Relaxed structures: Pd7InGe2

In Pd7InGe2, one Ge atom in 6 was replaced by Si, As or Sb. All runs used one cell of 30 atoms, in which the atoms and the lattice relaxed.

Pd7InGe2 (Fmmm), relaxed in r2SCAN:
{"group": "Fmmm", "cell": {"a": 5.71, "b": 5.711, "c": 19.85}, "sites": [["Ge", "8i", 0, 0, 0.1733], ["In", "4b", 0, 0, 0.5], ["Pd", "4a", 0, 0, 0], ["Pd", "8f", 0.25, 0.25, 0.25], ["Pd", "16j", 0.25, 0.25, 0.1013]]}

Pd7InGe2 (Fmmm), relaxed in PBEsol:
{"group": "Fmmm", "cell": {"a": 5.678, "b": 5.679, "c": 19.687}, "sites": [["Ge", "8i", 0, 0, 0.1733], ["In", "4b", 0, 0, 0.5], ["Pd", "4a", 0, 0, 0], ["Pd", "8f", 0.25, 0.25, 0.25], ["Pd", "16j", 0.25, 0.25, 0.101]]}

Si substituting for Ge in Pd7InGe2 (Fmmm), 1 in 6, relaxed in r2SCAN:
{"group": "Fmm2", "cell": {"a": 5.699, "b": 17.096, "c": 19.802}, "sites": [["Ge", "4a", 0, 0, 0.8258], ["Ge", "8c", 0, 0.1665, 0.3264], ["Ge", "8c", 0, 0.1667, 0.6732], ["In", "4a", 0, 0, 0.5004], ["In", "8c", 0, 0.1663, 0.0002], ["Pd", "4a", 0, 0, 0.0002], ["Pd", "8b", 0.25, 0.25, 0.101], ["Pd", "8b", 0.25, 0.25, 0.25], ["Pd", "8b", 0.25, 0.25, 0.399], ["Pd", "8c", 0, 0.1655, 0.5005], ["Pd", "16e", 0.2465, 0.0821, 0.2484], ["Pd", "16e", 0.2468, 0.082, 0.1032], ["Pd", "16e", 0.2498, 0.0832, 0.8983], ["Si", "4a", 0, 0, 0.1731]]}

Si substituting for Ge in Pd7InGe2 (Fmmm), 1 in 6, relaxed in PBEsol:
{"group": "Fmm2", "cell": {"a": 5.668, "b": 17.002, "c": 19.64}, "sites": [["Ge", "4a", 0, 0, 0.8258], ["Ge", "8c", 0, 0.1665, 0.3265], ["Ge", "8c", 0, 0.1667, 0.6733], ["In", "4a", 0, 0, 0.5004], ["In", "8c", 0, 0.1663, 0.0002], ["Pd", "4a", 0, 0, 0.0002], ["Pd", "8b", 0.25, 0.25, 0.1009], ["Pd", "8b", 0.25, 0.25, 0.25], ["Pd", "8b", 0.25, 0.25, 0.3992], ["Pd", "8c", 0, 0.1657, 0.5005], ["Pd", "16e", 0.2467, 0.0821, 0.2485], ["Pd", "16e", 0.247, 0.0821, 0.1029], ["Pd", "16e", 0.2498, 0.0832, 0.8985], ["Si", "4a", 0, 0, 0.173]]}

As substituting for Ge in Pd7InGe2 (Fmmm), 1 in 6, relaxed in r2SCAN:
{"group": "Fmm2", "cell": {"a": 5.71, "b": 17.122, "c": 19.901}, "sites": [["As", "4a", 0, 0, 0.1721], ["Ge", "4a", 0, 0, 0.827], ["Ge", "8c", 0, 0.167, 0.3272], ["Ge", "8c", 0, 0.1672, 0.6735], ["In", "4a", 0, 0, 0.4994], ["In", "8c", 0, 0.1667, 0.9997], ["Pd", "4a", 0, 0, 0.9995], ["Pd", "8b", 0.25, 0.25, 0.1012], ["Pd", "8b", 0.25, 0.25, 0.2504], ["Pd", "8b", 0.25, 0.25, 0.3993], ["Pd", "8c", 0, 0.1664, 0.5004], ["Pd", "16e", 0.2496, 0.0834, 0.6009], ["Pd", "16e", 0.2498, 0.0835, 0.25], ["Pd", "16e", 0.2499, 0.0833, 0.3987]]}

As substituting for Ge in Pd7InGe2 (Fmmm), 1 in 6, relaxed in PBEsol:
{"group": "Fmm2", "cell": {"a": 5.676, "b": 17.02, "c": 19.745}, "sites": [["As", "4a", 0, 0, 0.1723], ["Ge", "4a", 0, 0, 0.827], ["Ge", "8c", 0, 0.1669, 0.3272], ["Ge", "8c", 0, 0.1672, 0.6735], ["In", "4a", 0, 0, 0.4994], ["In", "8c", 0, 0.1667, 0.9997], ["Pd", "4a", 0, 0, 0.9995], ["Pd", "8b", 0.25, 0.25, 0.1009], ["Pd", "8b", 0.25, 0.25, 0.2504], ["Pd", "8b", 0.25, 0.25, 0.3995], ["Pd", "8c", 0, 0.1663, 0.5004], ["Pd", "16e", 0.2497, 0.0834, 0.2499], ["Pd", "16e", 0.2499, 0.0833, 0.6009], ["Pd", "16e", 0.2499, 0.0833, 0.3988]]}

Sb substituting for Ge in Pd7InGe2 (Fmmm), 1 in 6, relaxed in r2SCAN:
{"group": "Fmm2", "cell": {"a": 5.732, "b": 17.2, "c": 20.067}, "sites": [["Ge", "4a", 0, 0, 0.8296], ["Ge", "8c", 0, 0.1672, 0.3278], ["Ge", "8c", 0, 0.1673, 0.6736], ["In", "4a", 0, 0, 0.4983], ["In", "8c", 0, 0.1677, 0.999], ["Pd", "4a", 0, 0, 0.9997], ["Pd", "8b", 0.25, 0.25, 0.1015], ["Pd", "8b", 0.25, 0.25, 0.2504], ["Pd", "8b", 0.25, 0.25, 0.3982], ["Pd", "8c", 0, 0.1692, 0.4988], ["Pd", "16e", 0.2441, 0.0861, 0.5969], ["Pd", "16e", 0.2443, 0.0855, 0.7534], ["Pd", "16e", 0.2498, 0.0837, 0.4], ["Sb", "4a", 0, 0, 0.1727]]}

Sb substituting for Ge in Pd7InGe2 (Fmmm), 1 in 6, relaxed in PBEsol:
{"group": "Fmm2", "cell": {"a": 5.698, "b": 17.096, "c": 19.909}, "sites": [["Ge", "4a", 0, 0, 0.8295], ["Ge", "8c", 0, 0.1672, 0.6735], ["Ge", "8c", 0, 0.1673, 0.3277], ["In", "4a", 0, 0, 0.4983], ["In", "8c", 0, 0.1677, 0.999], ["Pd", "4a", 0, 0, 0.9997], ["Pd", "8b", 0.25, 0.25, 0.1012], ["Pd", "8b", 0.25, 0.25, 0.2503], ["Pd", "8b", 0.25, 0.25, 0.3985], ["Pd", "8c", 0, 0.169, 0.4988], ["Pd", "16e", 0.2443, 0.086, 0.5968], ["Pd", "16e", 0.2443, 0.0855, 0.7534], ["Pd", "16e", 0.2497, 0.0837, 0.4001], ["Sb", "4a", 0, 0, 0.1729]]}
